Monoclinic Ca2AgCu2 from first principles

The starting structure is a calculated one from the Alexandria database (agm003400559).

Structure relaxed by r2SCAN in our DFT code. Also run on that structure: the hybrid HISS (our DFT code). Relaxed separately: PBEsol (our DFT code) and the machine-learned potential MACE-MPA-0.

Computing times, on virtual CPUs of a shared AMD EPYC server
Method | k-points | One run
r2SCAN (our DFT code) | 7×7×4 | 1.9 min on 2 CPUs
r2SCAN (VASP) | 7×7×4 | not given
PBEsol (our DFT code) | 7×7×4 | 69 s on 1 CPU
r2SCAN+rVV10 (our DFT code) | 7×7×4 | 1.8 min on 2 CPUs
HSE06 (our DFT code) | 7×7×4 | 3.4 min on 8 CPUs
HISS (our DFT code) | 7×7×4 | 3 min on 8 CPUs
MACE-MPA-0 | n/a | under 1 s on 1 CPU
One run is the wall time to compute the 10-atom cell from scratch, at fixed geometry with those k-points, plus any analysis of its bands, orbitals and charges, which differs between methods.

HISS tends to make a metal's bands too wide and its moments too large, so a GGA is often nearer to measurement. HISS is a doubly range-separated hybrid on PBE, with exact exchange only at middle range. The density of states is a broadened average over interpolated bands, and can be 20% or more from the value at the Fermi level itself.

Property | Method and value
Formation energy (eV/atom) | r2SCAN gives −0.150, PBEsol gives −0.155, MACE-MPA-0 gives −0.190
Volume per atom (Å³) | r2SCAN gives 21.22, PBEsol gives 20.56, MACE-MPA-0 gives 21.91
Bulk modulus (GPa) | PBEsol gives 55, MACE-MPA-0 gives 41
Density of states at E_F (states/eV per atom) | r2SCAN gives 0.41, PBEsol gives 0.44, HISS gives 0.34
Shear modulus (GPa) | PBEsol gives 20, MACE-MPA-0 gives 17
Debye temperature from elasticity (K) | PBEsol gives 242, MACE-MPA-0 gives 223
Highest phonon at Γ (cm⁻¹) | PBEsol gives 205, MACE-MPA-0 gives 179

It has no band gap in r2SCAN. It has none in HSE06 or HISS either.

At 0 K, PBEsol finds no imaginary vibration at the zone centre, though MACE-MPA-0 finds a vibration that is very soft or unstable.

The crystal is monoclinic (C2/c). Its primitive cell in POSCAR format:
Ca2AgCu2
1.0
4.9332 -2.8162 0.0108
4.9332 2.8162 0.0108
-1.923 0 7.6314
Ca Cu Ag
4 4 2
Direct
0.0028 0.2913 0.646
0.9972 0.7087 0.354
0.7087 0.9972 0.854
0.2913 0.0028 0.146
0.7869 0.498 0.0029
0.2131 0.502 0.9971
0.502 0.2131 0.4971
0.498 0.7869 0.5029
0.3571 0.6429 0.75
0.6429 0.3571 0.25